Relaxed structures: SnPt2Se6

In SnPt2Se6, a fraction x of the Pt atoms was replaced by Ti. Every composition used one cell of 9 atoms with 2 of these sites, and the atoms and the lattice relaxed.

SnPt2Se6 (P-31m), relaxed in rev-vdW-DF2 (VASP):
{"group": "P-31m", "cell": {"a": 6.535, "c": 5.826}, "sites": [["Pt", "2c", "1/3", "2/3", 0], ["Se", "6k", 0, 0.3554, 0.2419], ["Sn", "1a", 0, 0, 0]]}

SnTiPtSe6 (P312), relaxed in r2SCAN+D3(BJ) (VASP):
{"group": "P312", "cell": {"a": 6.394, "c": 6.112}, "sites": [["Pt", "1c", "1/3", "2/3", 0], ["Se", "6l", 0.0073, 0.3545, 0.2431], ["Sn", "1a", 0, 0, 0], ["Ti", "1e", "2/3", "1/3", 0]]}

SnTiPtSe6 (P312), relaxed in rev-vdW-DF2 (VASP):
{"group": "P312", "cell": {"a": 6.464, "c": 5.917}, "sites": [["Pt", "1c", "1/3", "2/3", 0], ["Se", "6l", 0.0059, 0.3571, 0.2521], ["Sn", "1a", 0, 0, 0], ["Ti", "1e", "2/3", "1/3", 0]]}
